Relaxed structures: Ta2WMoS8

A uniaxial stress strained Ta2WMoS8 along [100]. Positive strain is tensile. Indices refer to the conventional cell of the ordered crystal (Pmm2). The atoms and the rest of the lattice relaxed, so that the only stress is the imposed one.

Ta2WMoS8 (Pmm2), +0.8% uniaxial strain along [100], relaxed in PBE+D3(BJ) (VASP):
{"group": "Pmm2", "cell": {"a": 3.258, "b": 11.955, "c": 5.597}, "sites": [["Mo", "1b", 0, 0.5, 0.667], ["S", "2g", 0, 0.1292, 0.6706], ["S", "2g", 0, 0.3693, 0.3382], ["S", "2h", 0.5, 0.1314, 0.1617], ["S", "2h", 0.5, 0.371, 0.8293], ["Ta", "1a", 0, 0, 0.3283], ["Ta", "1d", 0.5, 0.5, 0.1704], ["W", "1c", 0.5, 0, 0.8345]]}

Ta2WMoS8 (Pmm2), +1.6% uniaxial strain along [100], relaxed in PBE+D3(BJ) (VASP):
{"group": "Pmm2", "cell": {"a": 3.284, "b": 11.948, "c": 5.585}, "sites": [["Mo", "1b", 0, 0.5, 0.6662], ["S", "2g", 0, 0.129, 0.6722], ["S", "2g", 0, 0.3696, 0.3367], ["S", "2h", 0.5, 0.1311, 0.1632], ["S", "2h", 0.5, 0.3712, 0.8278], ["Ta", "1a", 0, 0, 0.3291], ["Ta", "1d", 0.5, 0.5, 0.1696], ["W", "1c", 0.5, 0, 0.8353]]}

Ta2WMoS8 (Pmm2), +2.4% uniaxial strain along [100], relaxed in PBE+D3(BJ) (VASP):
{"group": "Pmm2", "cell": {"a": 3.31, "b": 11.94, "c": 5.573}, "sites": [["Mo", "1b", 0, 0.5, 0.6656], ["S", "2g", 0, 0.1289, 0.6734], ["S", "2g", 0, 0.3698, 0.3356], ["S", "2h", 0.5, 0.131, 0.1643], ["S", "2h", 0.5, 0.3714, 0.8266], ["Ta", "1a", 0, 0, 0.3295], ["Ta", "1d", 0.5, 0.5, 0.1692], ["W", "1c", 0.5, 0, 0.8359]]}

Ta2WMoS8 (Pmm2), +2.4% uniaxial strain along [100], other dimensions held, relaxed in PBE+D3(BJ) (VASP):
{"group": "Pmm2", "cell": {"a": 3.31, "b": 11.964, "c": 5.608}, "sites": [["Mo", "1b", 0, 0.5, 0.6659], ["S", "2g", 0, 0.1283, 0.6727], ["S", "2g", 0, 0.3702, 0.3364], ["S", "2h", 0.5, 0.1304, 0.1635], ["S", "2h", 0.5, 0.3719, 0.8274], ["Ta", "1a", 0, 0, 0.3292], ["Ta", "1d", 0.5, 0.5, 0.1696], ["W", "1c", 0.5, 0, 0.8355]]}
